Relaxed structures: Ag2Al3

In Ag2Al3, a fraction x of the Ag atoms was replaced by Ni. Every composition used one cell of 20 atoms with 8 of these sites, and the atoms and the lattice relaxed.

NiAg3Al6 (P-3m1), relaxed in PBEsol:
{"group": "P-3m1", "cell": {"a": 8.55, "c": 5.179}, "sites": [["Ag", "6i", 0.1667, 0.3335, 0.1722], ["Al", "1a", 0, 0, 0], ["Al", "2d", "1/3", "2/3", 0.3684], ["Al", "3e", 0, 0.5, 0], ["Al", "6i", 0.1786, 0.3571, 0.6592], ["Ni", "2d", "1/3", "2/3", 0.8579]]}

NiAg3Al6 (P-3m1), relaxed in r2SCAN:
{"group": "P-3m1", "cell": {"a": 8.572, "c": 5.198}, "sites": [["Ag", "6i", 0.1667, 0.3335, 0.1747], ["Al", "1a", 0, 0, 0], ["Al", "2d", "1/3", "2/3", 0.3684], ["Al", "3e", 0, 0.5, 0], ["Al", "6i", 0.1789, 0.3578, 0.6609], ["Ni", "2d", "1/3", "2/3", 0.8556]]}

Ni3AgAl6 (P-3m1), relaxed in PBEsol:
{"group": "P-3m1", "cell": {"a": 8.182, "c": 4.977}, "sites": [["Ag", "2d", "1/3", "2/3", 0.8294], ["Al", "1a", 0, 0, 0], ["Al", "2d", "1/3", "2/3", 0.3362], ["Al", "3e", 0, 0.5, 0], ["Al", "6i", 0.1581, 0.3162, 0.6452], ["Ni", "6i", 0.1656, 0.3313, 0.1441]]}

Ni3AgAl6 (P-3m1), relaxed in r2SCAN:
{"group": "P-3m1", "cell": {"a": 8.195, "c": 4.982}, "sites": [["Ag", "2d", "1/3", "2/3", 0.8281], ["Al", "1a", 0, 0, 0], ["Al", "2d", "1/3", "2/3", 0.335], ["Al", "3e", 0, 0.5, 0], ["Al", "6i", 0.1579, 0.3158, 0.6459], ["Ni", "6i", 0.1656, 0.3312, 0.145]]}
